Relaxed structures: CoRuNi2Ge4

A uniaxial stress strained CoRuNi2Ge4 along [010]. Positive strain is tensile. Indices refer to the conventional cell of the ordered crystal (Pm). The atoms and the rest of the lattice relaxed, so that the only stress is the imposed one.

CoRuNi2Ge4 (Pm), -2.4% uniaxial strain along [010], relaxed in PBEsol (VASP):
{"group": "Pm", "cell": {"a": 5.61, "b": 3.097, "c": 6.121, "beta": 90.28}, "sites": [["Co", "1b", 0.4971, 0.5, 0.6903], ["Ge", "1a", 0.2037, 0, 0.5604], ["Ge", "1a", 0.6812, 0, 0.9325], ["Ge", "1b", 0.3093, 0.5, 0.0738], ["Ge", "1b", 0.8075, 0.5, 0.4329], ["Ni", "1a", 0.5071, 0, 0.3062], ["Ni", "1a", 0.9983, 0, 0.1953], ["Ru", "1b", 0.9958, 0.5, 0.8085]]}

CoRuNi2Ge4 (Pm), -1.2% uniaxial strain along [010], relaxed in PBEsol (VASP):
{"group": "Pm", "cell": {"a": 5.582, "b": 3.136, "c": 6.1, "beta": 90.29}, "sites": [["Co", "1b", 0.4966, 0.5, 0.6911], ["Ge", "1a", 0.2039, 0, 0.5619], ["Ge", "1a", 0.6806, 0, 0.9311], ["Ge", "1b", 0.3098, 0.5, 0.0752], ["Ge", "1b", 0.8076, 0.5, 0.4312], ["Ni", "1a", 0.5075, 0, 0.3065], ["Ni", "1a", 0.9987, 0, 0.1949], ["Ru", "1b", 0.9953, 0.5, 0.8081]]}

CoRuNi2Ge4 (Pm), +1.2% uniaxial strain along [010], relaxed in PBEsol (VASP):
{"group": "Pm", "cell": {"a": 5.525, "b": 3.212, "c": 6.057, "beta": 90.3}, "sites": [["Co", "1b", 0.4958, 0.5, 0.6931], ["Ge", "1a", 0.2046, 0, 0.5651], ["Ge", "1a", 0.6795, 0, 0.9282], ["Ge", "1b", 0.3103, 0.5, 0.0783], ["Ge", "1b", 0.8076, 0.5, 0.4277], ["Ni", "1a", 0.5083, 0, 0.3067], ["Ni", "1a", 0.9994, 0, 0.1941], ["Ru", "1b", 0.9945, 0.5, 0.8069]]}

CoRuNi2Ge4 (Pm), +2.4% uniaxial strain along [010], relaxed in PBEsol (VASP):
{"group": "Pm", "cell": {"a": 5.497, "b": 3.25, "c": 6.037, "beta": 90.31}, "sites": [["Co", "1b", 0.4954, 0.5, 0.6941], ["Ge", "1a", 0.2049, 0, 0.5668], ["Ge", "1a", 0.679, 0, 0.9266], ["Ge", "1b", 0.3107, 0.5, 0.0798], ["Ge", "1b", 0.8075, 0.5, 0.426], ["Ni", "1a", 0.5086, 0, 0.3067], ["Ni", "1a", 0.9998, 0, 0.1938], ["Ru", "1b", 0.9941, 0.5, 0.8063]]}

CoRuNi2Ge4 (Pm), +2.4% uniaxial strain along [010], other dimensions held, relaxed in PBEsol (VASP):
{"group": "Pm", "cell": {"a": 5.554, "b": 3.25, "c": 6.078, "beta": 90.29}, "sites": [["Co", "1b", 0.4962, 0.5, 0.6942], ["Ge", "1a", 0.2056, 0, 0.5667], ["Ge", "1a", 0.6805, 0, 0.9268], ["Ge", "1b", 0.3096, 0.5, 0.0787], ["Ge", "1b", 0.8068, 0.5, 0.427], ["Ni", "1a", 0.5076, 0, 0.3062], ["Ni", "1a", 0.9988, 0, 0.1942], ["Ru", "1b", 0.9948, 0.5, 0.8061]]}
